NpAs2 (Cmce)

NpAs2 was built from NpSb2 (Cmce) by replacing Sb by As.

The DFT code relaxed the cell in PBEsol, with the DFT code's soft PAW datasets, plane waves to 420 eV, Gaussian smearing of 0.1 eV. That geometry also served for the hybrid HSE06.

Computing times, on virtual CPUs of a shared AMD EPYC server
Method | k-points | One run
PBEsol | 7×7×2 | 1.8 min on 4 CPUs
r2SCAN | 7×7×2 | 38 s on 16 CPUs
HSE06 | 7×7×2 | 37 min on 16 CPUs
One run is the wall time to compute the 12-atom cell from scratch, at fixed geometry with those k-points, plus any analysis of its bands, orbitals and charges, which differs between methods.

In compounds of U, Np and Pu the orbital moment opposes the spin and is usually the larger, so a spin moment doesn't compare with a measured moment. Several 5f metals to which DFT gives moments, such as δ-Pu and UAl2, really have no magnetic order. Spin-orbit coupling is strong in a 5f shell, and a method leaves it out unless its name or settings say otherwise. Spin-orbit coupling splits 5f bands by about 1 eV, so the gaps, masses and densities of states of a method without it are rough. PBEsol: Without a Hubbard U, the 5f levels lie too near the Fermi level, and PBEsol's volumes for magnetic 5f compounds are typically 4 to 5% below the measured ones. HSE06: A partly filled 5f shell can settle in one of several states, which need not be the lowest, nor the same in every cell. HSE06 tends to make a metal's bands too wide and its moments too large, so a GGA is often nearer to measurement. The density of states is a broadened average over interpolated bands, and can be 20% or more from the value at the Fermi level itself. Bulk NpAs2 was computed with parallel spins. At its relaxed geometry under PBEsol, the lower of two antiparallel starts ends within 15 meV per magnetic atom, so the true order is left open.

The crystal is orthorhombic (Cmce). Its primitive cell in fractional coordinates:
a, b, c = 3.938, 3.938, 15.757 Å; α, β, γ = 90°, 90°, 89.43°
As 0.6299 0.3701 0.5676
As 0.3701 0.6299 0.4324
As 0.8701 0.1299 0.0676
As 0.1299 0.8701 0.9324
As 0.1233 0.3767 0.75
As 0.3767 0.1233 0.25
As 0.8767 0.6233 0.25
As 0.6233 0.8767 0.75
Np 0.6312 0.3688 0.8924
Np 0.3688 0.6312 0.1076
Np 0.8688 0.1312 0.3924
Np 0.1312 0.8688 0.6076

Formation energy (eV/atom): PBEsol gives −0.416
Spin moment per atom (μB): PBEsol gives 1.20, HSE06 gives 1.23
Volume per atom (Å³): PBEsol gives 20.36
Density of states within 0.4 eV of E_F (states/eV per atom): PBEsol gives 1.92, HSE06 gives 0.35

It has no band gap in PBEsol, and the states at the Fermi level are mainly Np f. It has none in HSE06 either. r2SCAN in a DFT program disagrees on the formation energy, giving −0.941 eV/atom. The machine-learned potential MACE-MPA-0 has no result, as it relaxes the crystal to another structure.